RbKSn8P6O24 (R3)

RbKSn8P6O24 was built from KSn4P3O12 (R3c) by replacing 50% of the K by Rb in an ordered pattern.

Method
The geometry is from r2SCAN (VASP, 520 eV cutoff) under symmetry constraints. Single-point runs followed with the hybrid HSE06 (VASP). Values from PBE (VASP) follow a separate relaxation.

Computing times, on virtual CPUs of a shared server
Method | k-points | One run
r2SCAN (VASP) | 3×3×3 | not given
r2SCAN (GPAW) | 3×3×3 | 86 min on 16 CPUs
PBE (VASP) | 3×3×3 | not given
LAK (VASP) | 3×3×3 | not given
HSE06 (VASP) | 2×2×2 | not given
One run is the wall time to compute the 40-atom cell from scratch, at fixed geometry with those k-points, plus any analysis of its bands, orbitals and charges, which differs between methods.

The formation energy's elemental references include orthorhombic P. In r2SCAN, the conduction edge lies off the points of symmetry and was only roughly located, which at times puts the electron mass 10% or more off. A review of the runs doubts the harmonic-mean electron mass from r2SCAN (VASP), PBE (VASP), PBEsol (SIESTA) and LAK (VASP), as the result may have an error that comes from the set-up or the analysis.

Structure
data_RbKSn8P6O24
_symmetry_space_group_name_H-M 'R3'
_symmetry_Int_Tables_number 146
_cell_length_a 9.87
_cell_length_b 9.87
_cell_length_c 24.728
_cell_angle_alpha 90
_cell_angle_beta 90
_cell_angle_gamma 120
loop_
_atom_site_label
_atom_site_fract_x
_atom_site_fract_y
_atom_site_fract_z
O1 0.4542 0.0813 0.2619
O2 0.4917 0.3239 0.0805
O3 0.3272 0.199 0.3162
O4 0.4698 0.0108 0.1504
O5 0.0077 0.1758 0.2464
O6 0.2988 0.4187 0.0944
O7 0.3732 0.2593 0.2169
O8 0.0311 0.4378 0.0513
P1 0.5342 0.0068 0.0941
P2 0.3306 0.1321 0.2602
Rb1 0 0 0.3455
K1 0 0 0.844
Sn1 0.0852 0.2562 0.0573
Sn2 0.0756 0.5848 0.2235
Sn3 0 0 0.6947
Sn4 0 0 0.1947

Properties
Property | r2SCAN | HSE06 | PBE
Band gap (eV) | 4.11 | 4.80 | 3.81
Formation energy (eV/atom) | −2.126 | n/a | −1.959
Volume per atom (Å³) | 17.39 | n/a | 18.94
Harmonic-mean electron mass (m_e) | 1.315 | n/a | 2.333

In r2SCAN the gap is direct; the valence edge is mainly O p and Sn s. Local-orbital PBEsol in the program SIESTA disagrees on the harmonic-mean electron mass, giving 3.661 m_e.

Stability
At 0 K, the machine-learned potential MACE-MPA-0 finds no imaginary vibration at the zone centre.